Relaxed structures: InP

Shear strain was applied to InP between [001] and [110]. The strain is the decrease of the right angle between them, in hundredths of a radian. Only the atoms relaxed in the strained cells.

InP (F-43m), relaxed in HSEsol (our DFT code):
{"group": "F-43m", "cell": {"a": 5.85}, "sites": [["In", "4a", 0, 0, 0], ["P", "4c", 0.25, 0.25, 0.25]]}

InP (F-43m), +1.8% shear strain between [001] and [110], relaxed in HSE06 (our DFT code):
{"group": "Cm", "cell": {"a": 7.167, "b": 4.173, "c": 4.173, "beta": 124.58}, "sites": [["In", "2a", 0.5, 0.5, 0.002], ["P", "2a", 0.25, 0, 0.748]]}

InP (F-43m), +1.8% shear strain between [001] and [110], relaxed in PBEsol (VASP):
{"group": "Cm", "cell": {"a": 7.139, "b": 4.157, "c": 4.157, "beta": 124.58}, "sites": [["In", "2a", 0.5, 0.5, 0.0021], ["P", "2a", 0.25, 0, 0.7479]]}

InP (F-43m), +1.8% shear strain between [001] and [110], relaxed in r2SCAN (our DFT code):
{"group": "Cm", "cell": {"a": 7.173, "b": 4.177, "c": 4.177, "beta": 124.58}, "sites": [["In", "2a", 0.5, 0.5, 0.0021], ["P", "2a", 0.25, 0, 0.7479]]}

InP (F-43m), +1.8% shear strain between [001] and [110], relaxed in TM (VASP):
{"group": "Cm", "cell": {"a": 7.139, "b": 4.157, "c": 4.157, "beta": 124.58}, "sites": [["In", "2a", 0.0001, 0, 0.0023], ["P", "2a", 0.2499, 0, 0.7477]]}

InP (F-43m), +1.8% shear strain between [001] and [110], relaxed in r2SCAN+D3(BJ) (GPAW):
{"group": "Cm", "cell": {"a": 7.136, "b": 4.155, "c": 4.155, "beta": 124.58}, "sites": [["In", "2a", 0.5, 0.5, 0.0022], ["P", "2a", 0.25, 0, 0.7478]]}

InP (F-43m), +1.8% shear strain between [001] and [110], relaxed in HSEsol (our DFT code):
{"group": "Cm", "cell": {"a": 7.104, "b": 4.137, "c": 4.137, "beta": 124.58}, "sites": [["In", "2a", 0.5, 0.5, 0.0021], ["P", "2a", 0.25, 0, 0.7479]]}

InP (F-43m), +1.8% shear strain between [001] and [110], relaxed in vdW-DF-cx (SIESTA):
{"group": "Cm", "cell": {"a": 7.213, "b": 4.2, "c": 4.2, "beta": 124.58}, "sites": [["In", "2a", 0.5, 0.5, 0.0021], ["P", "2a", 0.25, 0, 0.7479]]}

InP (F-43m), +3.6% shear strain between [001] and [110], relaxed in HSE06 (our DFT code):
{"group": "Cm", "cell": {"a": 7.105, "b": 4.173, "c": 4.174, "beta": 123.88}, "sites": [["In", "2a", 0.4999, 0.5, 0.004], ["P", "2a", 0.2501, 0, 0.746]]}

InP (F-43m), +3.6% shear strain between [001] and [110], relaxed in PBEsol (VASP):
{"group": "Cm", "cell": {"a": 7.078, "b": 4.157, "c": 4.158, "beta": 123.88}, "sites": [["In", "2a", 0.4999, 0.5, 0.0042], ["P", "2a", 0.2501, 0, 0.7458]]}

InP (F-43m), +3.6% shear strain between [001] and [110], relaxed in r2SCAN (our DFT code):
{"group": "Cm", "cell": {"a": 7.112, "b": 4.177, "c": 4.177, "beta": 123.88}, "sites": [["In", "2a", 0.4999, 0.5, 0.0041], ["P", "2a", 0.2501, 0, 0.7459]]}

InP (F-43m), +3.6% shear strain between [001] and [110], relaxed in TM (VASP):
{"group": "Cm", "cell": {"a": 7.078, "b": 4.157, "c": 4.157, "beta": 123.88}, "sites": [["In", "2a", 0.4999, 0.5, 0.0047], ["P", "2a", 0.2501, 0, 0.7453]]}

InP (F-43m), +3.6% shear strain between [001] and [110], relaxed in r2SCAN+D3(BJ) (GPAW):
{"group": "Cm", "cell": {"a": 7.075, "b": 4.155, "c": 4.156, "beta": 123.88}, "sites": [["In", "2a", 0.4999, 0.5, 0.0042], ["P", "2a", 0.2501, 0, 0.7458]]}

InP (F-43m), +3.6% shear strain between [001] and [110], relaxed in HSEsol (our DFT code):
{"group": "Cm", "cell": {"a": 7.043, "b": 4.137, "c": 4.137, "beta": 123.88}, "sites": [["In", "2a", 0.4999, 0.5, 0.0042], ["P", "2a", 0.2501, 0, 0.7458]]}

InP (F-43m), +3.6% shear strain between [001] and [110], relaxed in vdW-DF-cx (SIESTA):
{"group": "Cm", "cell": {"a": 7.151, "b": 4.2, "c": 4.2, "beta": 123.88}, "sites": [["In", "2a", 0.4999, 0.5, 0.0042], ["P", "2a", 0.2501, 0, 0.7458]]}

InP (F-43m), +5.4% shear strain between [001] and [110], relaxed in HSE06 (our DFT code):
{"group": "Cm", "cell": {"a": 7.044, "b": 4.173, "c": 4.175, "beta": 123.19}, "sites": [["In", "2a", 0.4997, 0.5, 0.0059], ["P", "2a", 0.2503, 0, 0.7441]]}

InP (F-43m), +5.4% shear strain between [001] and [110], relaxed in PBEsol (VASP):
{"group": "Cm", "cell": {"a": 7.017, "b": 4.157, "c": 4.159, "beta": 123.19}, "sites": [["In", "2a", 0.4997, 0.5, 0.0062], ["P", "2a", 0.2503, 0, 0.7438]]}

InP (F-43m), +5.4% shear strain between [001] and [110], relaxed in r2SCAN (our DFT code):
{"group": "Cm", "cell": {"a": 7.051, "b": 4.177, "c": 4.178, "beta": 123.19}, "sites": [["In", "2a", 0.4997, 0.5, 0.006], ["P", "2a", 0.2503, 0, 0.744]]}

InP (F-43m), +5.4% shear strain between [001] and [110], relaxed in LDA (Quantum ESPRESSO):
{"group": "Cm", "cell": {"a": 6.95, "b": 4.117, "c": 4.119, "beta": 123.19}, "sites": [["In", "2a", 0.4997, 0.5, 0.0064], ["P", "2a", 0.2503, 0, 0.7436]]}

InP (F-43m), +5.4% shear strain between [001] and [110], relaxed in TM (VASP):
{"group": "Cm", "cell": {"a": 7.017, "b": 4.157, "c": 4.158, "beta": 123.19}, "sites": [["In", "2a", 0.4999, 0.5, 0.0071], ["P", "2a", 0.2501, 0, 0.7429]]}

InP (F-43m), +5.4% shear strain between [001] and [110], relaxed in r2SCAN+D3(BJ) (GPAW):
{"group": "Cm", "cell": {"a": 7.014, "b": 4.155, "c": 4.157, "beta": 123.19}, "sites": [["In", "2a", 0.4997, 0.5, 0.0063], ["P", "2a", 0.2503, 0, 0.7437]]}

InP (F-43m), +5.4% shear strain between [001] and [110], relaxed in HSEsol (our DFT code):
{"group": "Cm", "cell": {"a": 6.983, "b": 4.137, "c": 4.138, "beta": 123.19}, "sites": [["In", "2a", 0.4997, 0.5, 0.0062], ["P", "2a", 0.2503, 0, 0.7438]]}

InP (F-43m), +5.4% shear strain between [001] and [110], relaxed in vdW-DF-cx (SIESTA):
{"group": "Cm", "cell": {"a": 7.089, "b": 4.2, "c": 4.201, "beta": 123.19}, "sites": [["In", "2a", 0.4997, 0.5, 0.0062], ["P", "2a", 0.2503, 0, 0.7438]]}
